Relaxed structures: AgNS2

Hydrostatic pressure was applied to AgNS2. The atoms and the lattice relaxed at each pressure.

AgNS2 (Imm2), unstable to distortion according to a learned potential, relaxed in PBE+D3(BJ) (VASP):
{"group": "Imm2", "cell": {"a": 2.819, "b": 9.549, "c": 5.206}, "sites": [["Ag", "2a", 0, 0, 0.955], ["N", "2a", 0, 0, 0.3649], ["S", "4d", 0, 0.145, 0.5401]]}

AgNS2 (Imm2), at 2 GPa, relaxed in r2SCAN+D3(BJ) (VASP):
{"group": "Imm2", "cell": {"a": 2.748, "b": 9.273, "c": 5.208}, "sites": [["Ag", "2a", 0, 0, 0.9565], ["N", "2a", 0, 0, 0.3646], ["S", "4d", 0, 0.1484, 0.5395]]}

AgNS2 (Imm2), at 2 GPa, relaxed in PBE+D3(BJ) (VASP):
{"group": "Imm2", "cell": {"a": 2.769, "b": 9.14, "c": 5.197}, "sites": [["Ag", "2a", 0, 0, 0.9549], ["N", "2a", 0, 0, 0.3635], ["S", "4d", 0, 0.1507, 0.5408]]}

AgNS2 (Imm2), at 4 GPa, relaxed in r2SCAN+D3(BJ) (VASP):
{"group": "Imm2", "cell": {"a": 2.716, "b": 8.995, "c": 5.204}, "sites": [["Ag", "2a", 0, 0, 0.9563], ["N", "2a", 0, 0, 0.3635], ["S", "4d", 0, 0.1523, 0.5401]]}

AgNS2 (Imm2), at 4 GPa, relaxed in PBE+D3(BJ) (VASP):
{"group": "Imm2", "cell": {"a": 2.736, "b": 8.846, "c": 5.193}, "sites": [["Ag", "2a", 0, 0, 0.9546], ["N", "2a", 0, 0, 0.3624], ["S", "4d", 0, 0.155, 0.5415]]}

AgNS2 (Imm2), at 8 GPa, relaxed in r2SCAN+D3(BJ) (VASP):
{"group": "Imm2", "cell": {"a": 2.671, "b": 8.567, "c": 5.205}, "sites": [["Ag", "2a", 0, 0, 0.9559], ["N", "2a", 0, 0, 0.3621], ["S", "4d", 0, 0.1587, 0.541]]}

AgNS2 (Imm2), at 8 GPa, relaxed in PBE+D3(BJ) (VASP):
{"group": "Imm2", "cell": {"a": 2.691, "b": 8.377, "c": 5.202}, "sites": [["Ag", "2a", 0, 0, 0.9539], ["N", "2a", 0, 0, 0.361], ["S", "4d", 0, 0.1625, 0.5426]]}
